Computed properties of MgNi4S6 (R-3)

MgNi4S6 was built from MgMn4S6 (R-3) by replacing Mn by Ni.

We optimised the atoms and lattice with plane-wave PBEsol in VASP, keeping the symmetry. For comparison we relaxed it with the machine-learned potential PET-OMat-S.

Computing times, on virtual CPUs of a shared server
Method | k-points | One run
PBEsol (VASP) | 6×6×6 | 72 s on 4 CPUs
PET-OMat-S | n/a | under 1 s on 1 CPU
One run is the wall time to compute the 11-atom cell from scratch, at fixed geometry with those k-points, plus any analysis of its bands, orbitals and charges, which differs between methods.

The density of states is a broadened average over interpolated bands, and can be 20% or more from the value at the Fermi level itself. The properties listed below are for a state with no moment on Ni. The formation energy's elemental references include the S8 molecule.

data_MgNi4S6
_symmetry_space_group_name_H-M 'R-3'
_symmetry_Int_Tables_number 148
_cell_length_a 5.816
_cell_length_b 5.816
_cell_length_c 15.997
_cell_angle_alpha 90
_cell_angle_beta 90
_cell_angle_gamma 120
loop_
_atom_site_label
_atom_site_fract_x
_atom_site_fract_y
_atom_site_fract_z
Mg1 0 0 0.5
S1 0.3505 0.0309 0.0818
Ni1 0 0 0.3388
Ni2 0 0 0.1566

At 0 K, PET-OMat-S finds no imaginary vibration at the zone centre.

Property | Method and value
Formation energy (eV/atom) | PBEsol gives −0.498, PET-OMat-S gives −0.420
Volume per atom (Å³) | PBEsol gives 14.20, PET-OMat-S gives 14.81
Bulk modulus (GPa) | PET-OMat-S gives 105
Density of states within 0.4 eV of E_F (states/eV per atom) | PBEsol gives 0.58

It has no band gap in PBEsol, and the states at the Fermi level are mainly Ni d and S p.